Relaxed structures: VPt8

In VPt8, one Pt atom in 24 (next to 10 Pt and 2 V) was replaced by Li, Ti or Ge. All runs used one cell of 27 atoms, in which the atoms and the lattice relaxed.

VPt8 (I4/mmm), relaxed in PBEsol:
{"group": "I4/mmm", "cell": {"a": 8.279, "c": 3.864}, "sites": [["Pt", "8h", 0.1608, 0.1608, 0.5], ["Pt", "8i", 0, 0.3282, 0], ["V", "2a", 0, 0, 0]]}

Li substituting for Pt (next to 10 Pt and 2 V) in VPt8 (I4/mmm), 1 in 24, relaxed in PBEsol:
{"group": "Fmm2", "cell": {"a": 11.602, "b": 11.622, "c": 11.673}, "sites": [["Li", "4a", 0, 0, 0.6758], ["Pt", "4a", 0, 0, 0.3363], ["Pt", "8c", 0, 0.1499, 0.5044], ["Pt", "8c", 0, 0.1623, 0.8347], ["Pt", "8c", 0, 0.1682, 0.1632], ["Pt", "8d", 0.1656, 0, 0.1593], ["Pt", "8d", 0.1665, 0, 0.8389], ["Pt", "16e", 0.1642, 0.1583, 0.6635], ["Pt", "16e", 0.1654, 0.1637, 0], ["Pt", "16e", 0.1661, 0.1649, 0.3351], ["V", "4a", 0, 0, 0.9979], ["V", "8d", 0.1707, 0, 0.4974]]}

Ti substituting for Pt (next to 10 Pt and 2 V) in VPt8 (I4/mmm), 1 in 24, spin-polarized, relaxed in PBEsol:
{"group": "Fmm2", "cell": {"a": 11.637, "b": 11.649, "c": 11.728}, "sites": [["Pt", "4a", 0, 0, 0.6633], ["Pt", "8c", 0, 0.1644, 0.1621], ["Pt", "8c", 0, 0.166, 0.8406], ["Pt", "8d", 0.1506, 0, 0.4965], ["Pt", "8d", 0.1639, 0, 0.1653], ["Pt", "8d", 0.1662, 0, 0.8367], ["Pt", "16e", 0.1591, 0.1644, 0.3365], ["Pt", "16e", 0.1634, 0.1656, 0.9997], ["Pt", "16e", 0.1644, 0.1664, 0.6644], ["Ti", "4a", 0, 0, 0.3242], ["V", "4a", 0, 0, 0.9986], ["V", "8c", 0, 0.1723, 0.5046]]}

Ge substituting for Pt (next to 10 Pt and 2 V) in VPt8 (I4/mmm), 1 in 24, relaxed in PBEsol:
{"group": "Fmm2", "cell": {"a": 11.623, "b": 11.641, "c": 11.758}, "sites": [["Ge", "4a", 0, 0, 0.3288], ["Pt", "4a", 0, 0, 0.6643], ["Pt", "8c", 0, 0.1653, 0.8405], ["Pt", "8c", 0, 0.1689, 0.1581], ["Pt", "8d", 0.1513, 0, 0.4977], ["Pt", "8d", 0.1618, 0, 0.1646], ["Pt", "8d", 0.1673, 0, 0.8363], ["Pt", "16e", 0.1583, 0.1648, 0.3365], ["Pt", "16e", 0.1638, 0.1654, 0.9993], ["Pt", "16e", 0.1654, 0.166, 0.6646], ["V", "4a", 0, 0, 0.997], ["V", "8c", 0, 0.1741, 0.507]]}
